Relaxed structures: Nb2CSn

One point defect at a time was put into Nb2CSn: Sn vacancy; Nb-on-Sn antisite; C interstitial. The perfect cell has 32 atoms. Its lattice was held, and the atoms relaxed.

A neutral Sn vacancy in Nb2CSn (P63/mmc), 32-atom cell, relaxed in PBEsol (VASP):
{"group": "P-6m2", "cell": {"a": 6.456, "c": 13.762}, "sites": [["C", "2g", 0, 0, 0.2554], ["C", "6n", 0.0008, 0.5004, 0.2507], ["Nb", "2h", "1/3", "2/3", 0.3341], ["Nb", "2i", "2/3", "1/3", 0.1677], ["Nb", "6n", 0.1655, 0.3311, 0.1678], ["Nb", "6n", 0.3356, 0.1678, 0.3336], ["Sn", "1c", "1/3", "2/3", 0], ["Sn", "3j", 0.3327, 0.1663, 0], ["Sn", "3k", 0.1658, 0.3316, 0.5]]}

A neutral Nb-on-Sn antisite in Nb2CSn (P63/mmc), 32-atom cell, relaxed in PBEsol (VASP):
{"group": "P-6m2", "cell": {"a": 6.456, "c": 13.762}, "sites": [["C", "2h", "1/3", "2/3", 0.2496], ["C", "6n", 0.3332, 0.1666, 0.2493], ["Nb", "1b", 0, 0, 0.5], ["Nb", "2g", 0, 0, 0.1667], ["Nb", "2i", "2/3", "1/3", 0.3301], ["Nb", "6n", 0.0007, 0.5004, 0.1655], ["Nb", "6n", 0.1652, 0.3305, 0.333], ["Sn", "1e", "2/3", "1/3", 0], ["Sn", "3j", 0.1672, 0.3344, 0], ["Sn", "3k", 0.5003, 0.0006, 0.5]]}
